Relaxed structures: La2C2N4O

In La2C2N4O, one O atom in 6 was replaced by P or Br. All runs used one cell of 54 atoms, in which the atoms and the lattice relaxed.

La2C2N4O (C2/c), relaxed in HSE06:
{"group": "C2/c", "cell": {"a": 13.503, "b": 6.25, "c": 6.12, "beta": 104.8}, "sites": [["C", "8f", 0.1523, 0.2754, 0.6118], ["La", "8f", 0.1003, 0.2142, 0.0757], ["N", "8f", 0.0923, 0.3827, 0.4693], ["N", "8f", 0.2078, 0.1615, 0.7535], ["O", "4e", 0, 0.026, 0.75]]}

P substituting for O in La2C2N4O (C2/c), 1 in 6, spin-polarized, relaxed in HSE06:
54
Lattice="5.1553 -3.1494 6.0022 -1.6261 6.2834 6.0652 -8.4064 -3.1485 6.1441" pbc="T T T"
O -0.402 -0.152 1.449
La 0.454 -1.342 3.438
O -1.179 0.163 4.397
N 2.779 -2.075 4.451
N -5.262 -2.198 4.608
N -3.931 0.968 4.617
La -2.895 -1.457 5.259
C 3.278 -1.387 5.327
C -3.419 1.719 5.442
N -0.265 -2.453 5.707
N -0.31 3.951 5.827
N -2.882 2.454 6.255
La -0.319 1.458 6.365
La -7.173 -1.837 6.628
C 0.251 -1.767 6.592
N 0.754 -1.063 7.457
N 1.937 2.124 7.498
P -1.986 -0.462 7.608
N -4.797 -1.057 7.691
N -5.993 2.158 7.728
C -4.285 4.563 8.323
C 2.441 1.416 8.355
La 3.113 -1.789 8.521
C -4.316 -1.76 8.572
La -3.71 1.39 8.81
N -1.095 2.41 8.89
N -1.159 -3.87 8.968
N -7.934 -0.741 8.96
N -3.676 3.871 9.139
N 3.007 0.745 9.215
N -3.823 -2.438 9.473
La -8.038 1.808 9.622
C -0.614 -4.595 9.787
C -7.341 -1.387 9.818
C -0.559 1.723 9.752
La -1.123 -1.444 9.991
N -5.689 1.004 10.624
N -0.066 1.015 10.623
N -6.815 -2.067 10.685
O -2.865 0.161 10.785
C -5.164 1.702 11.478
La 2.279 1.827 11.563
La -4.51 -1.345 11.75
N -1.992 -2.456 12.148
N -4.572 2.379 12.314
N -4.573 -3.887 12.354
La -2.068 1.398 12.623
C -8.144 1.441 12.849
C -1.388 -1.748 12.955
N 0.31 2.153 13.543
O -3.672 -0.137 13.721
N -7.63 2.12 13.721
La -5.305 1.384 14.752
O -4.504 0.169 16.684

P substituting for O in La2C2N4O (C2/c), 1 in 6, spin-polarized, relaxed in PBEsol:
54
Lattice="5.1393 -3.124 5.9723 -1.5728 6.2315 5.9926 -8.2807 -3.121 6.0286" pbc="T T T"
O -0.388 -0.151 1.438
La 0.476 -1.327 3.403
N 2.764 -2.09 4.411
O -1.139 0.174 4.362
N -5.176 -2.214 4.518
N -3.866 0.936 4.548
La -2.852 -1.449 5.205
C 3.266 -1.393 5.294
C -3.35 1.692 5.383
N -0.226 -2.426 5.648
N -0.287 3.931 5.76
N -2.809 2.437 6.202
La -0.28 1.459 6.299
La -7.047 -1.817 6.501
C 0.255 -1.741 6.564
N 1.95 2.137 7.43
N -4.665 -1.042 7.517
N 0.738 -1.046 7.469
P -1.92 -0.45 7.513
N -5.866 2.176 7.612
C -4.191 4.554 8.21
C 2.463 1.418 8.289
C -4.19 -1.739 8.426
La 3.121 -1.773 8.471
La -3.614 1.393 8.694
N -1.101 -3.835 8.846
N -7.794 -0.743 8.813
N -1.039 2.39 8.781
N -3.567 3.857 9.022
N 3.042 0.738 9.148
N -3.716 -2.416 9.349
La -7.888 1.781 9.462
C -0.491 1.699 9.649
C -0.549 -4.572 9.666
C -7.19 -1.401 9.67
La -1.032 -1.433 9.855
N -6.657 -2.094 10.538
N -5.581 0.956 10.471
N 0.013 0.991 10.528
O -2.763 0.159 10.638
C -5.045 1.667 11.325
La 2.319 1.811 11.47
La -4.389 -1.341 11.601
N -1.908 -2.432 12.007
N -4.453 -3.86 12.21
N -4.439 2.353 12.158
La -1.953 1.382 12.47
C -7.977 1.452 12.667
C -1.288 -1.716 12.808
N 0.376 2.178 13.397
O -3.547 -0.142 13.548
N -7.45 2.139 13.541
La -5.166 1.37 14.564
O -4.356 0.176 16.483

P substituting for O in La2C2N4O (C2/c), 1 in 6, spin-polarized, relaxed in r2SCAN:
54
Lattice="5.1824 -3.1548 5.9993 -1.6191 6.2943 6.0489 -8.4158 -3.1513 6.1126" pbc="T T T"
O -0.398 -0.152 1.447
La 0.47 -1.341 3.431
O -1.175 0.164 4.393
N 2.791 -2.096 4.452
N -5.264 -2.215 4.569
N -3.935 0.964 4.605
La -2.906 -1.461 5.243
C 3.293 -1.398 5.326
C -3.423 1.721 5.433
N -0.239 -2.456 5.697
N -0.304 3.958 5.816
N -2.884 2.46 6.249
La -0.305 1.462 6.355
La -7.173 -1.837 6.592
C 0.272 -1.767 6.586
N 0.767 -1.057 7.459
N 1.951 2.147 7.495
N -4.8 -1.056 7.65
P -1.98 -0.46 7.584
N -5.984 2.184 7.685
C 2.46 1.427 8.347
C -4.281 4.582 8.301
C -4.32 -1.762 8.537
La 3.132 -1.79 8.518
La -3.704 1.396 8.776
N -1.145 -3.868 8.942
N -7.936 -0.744 8.93
N -1.072 2.415 8.865
N -3.66 3.881 9.104
N 3.035 0.747 9.2
N -3.825 -2.442 9.439
La -8.036 1.807 9.578
C -0.532 1.725 9.729
C -0.594 -4.604 9.753
C -7.334 -1.401 9.78
La -1.091 -1.441 9.958
N -6.802 -2.094 10.64
N -5.691 0.987 10.596
N -0.036 1.014 10.601
O -2.847 0.162 10.747
C -5.159 1.698 11.443
La 2.303 1.832 11.549
La -4.501 -1.347 11.714
N -1.975 -2.456 12.122
N -4.562 -3.892 12.316
N -4.558 2.385 12.27
La -2.036 1.4 12.588
C -8.136 1.452 12.8
C -1.36 -1.74 12.917
N 0.331 2.179 13.528
O -3.652 -0.136 13.68
N -7.613 2.141 13.667
La -5.295 1.387 14.706
O -4.481 0.173 16.637

Br substituting for O in La2C2N4O (C2/c), 1 in 6, spin-polarized, relaxed in HSE06:
54
Lattice="5.138 -3.1197 5.9852 -1.6595 6.2076 6.0732 -8.5678 -3.2 6.2488" pbc="T T T"
O -0.42 -0.191 1.461
La 0.451 -1.395 3.415
N 2.775 -2.1 4.432
O -1.226 0.095 4.444
N -4.009 0.872 4.635
N -5.323 -2.177 4.72
La -2.912 -1.5 5.176
C 3.285 -1.407 5.296
C -3.471 1.625 5.449
N -0.375 -2.498 5.688
N -0.326 3.892 5.823
La -0.274 1.436 6.344
N -2.904 2.34 6.258
C 0.3 -1.787 6.447
La -7.34 -1.837 6.74
N 0.925 -1.037 7.166
N 1.93 2.105 7.453
Br -2.059 -0.488 7.694
N -5.138 -1.045 8.001
N -6.233 2.128 7.99
C 2.4 1.395 8.328
C -4.353 4.442 8.323
La 3.076 -1.794 8.474
C -4.549 -1.792 8.764
N -1.03 2.303 8.811
La -4.089 1.263 8.916
N -1.252 -3.868 9.024
N -8.185 -0.835 9.098
N -3.759 3.731 9.141
N 2.935 0.721 9.202
N -3.916 -2.485 9.562
C -0.593 1.627 9.735
La -8.182 1.72 9.701
C -0.703 -4.572 9.86
C -7.547 -1.48 9.921
La -1.311 -1.511 10.284
N -0.182 0.93 10.66
N -6.982 -2.159 10.764
O -3.092 0.14 10.778
N -5.886 0.943 10.824
La 2.248 1.768 11.54
C -5.334 1.677 11.634
La -4.68 -1.419 11.858
N -2.194 -2.473 12.348
N -4.712 -3.959 12.417
N -4.717 2.388 12.417
La -2.17 1.27 12.679
C -1.534 -1.551 12.931
C -8.324 1.339 12.949
N 0.243 2.085 13.543
O -3.887 -0.181 13.769
N -7.813 2.017 13.821
La -5.461 1.293 14.835
O -4.669 0.088 16.763

Br substituting for O in La2C2N4O (C2/c), 1 in 6, spin-polarized, relaxed in r2SCAN:
54
Lattice="5.1702 -3.1272 5.9843 -1.6496 6.2263 6.0568 -8.5573 -3.1907 6.2016" pbc="T T T"
O -0.417 -0.19 1.461
La 0.465 -1.389 3.413
N 2.789 -2.119 4.428
O -1.217 0.109 4.449
N -3.998 0.883 4.61
N -5.321 -2.191 4.665
La -2.928 -1.496 5.173
C 3.307 -1.419 5.29
C -3.479 1.632 5.447
N -0.343 -2.494 5.679
N -0.327 3.902 5.813
La -0.251 1.442 6.326
N -2.93 2.341 6.279
C 0.335 -1.782 6.438
La -7.32 -1.828 6.685
N 0.959 -1.025 7.162
N 1.944 2.127 7.458
Br -2.018 -0.493 7.67
N -5.093 -1.033 7.903
N -6.194 2.161 7.948
C 2.425 1.405 8.325
C -4.345 4.482 8.301
La 3.103 -1.794 8.471
C -4.522 -1.777 8.691
N -1.042 2.312 8.795
La -4.03 1.299 8.863
N -1.224 -3.855 8.989
N -8.158 -0.825 9.052
N -3.738 3.772 9.115
N 2.973 0.722 9.189
N -3.901 -2.468 9.506
La -8.161 1.732 9.64
C -0.571 1.641 9.712
C -0.671 -4.575 9.814
C -7.511 -1.481 9.866
La -1.257 -1.507 10.246
N -0.131 0.944 10.629
N -6.94 -2.172 10.702
O -3.044 0.153 10.734
N -5.865 0.932 10.78
La 2.277 1.778 11.529
C -5.311 1.678 11.582
La -4.646 -1.408 11.805
N -2.16 -2.46 12.329
N -4.671 -3.955 12.358
N -4.689 2.402 12.36
La -2.125 1.294 12.635
C -1.478 -1.545 12.901
C -8.301 1.364 12.884
N 0.275 2.122 13.521
O -3.842 -0.163 13.719
N -7.78 2.052 13.75
La -5.433 1.314 14.776
O -4.626 0.103 16.702
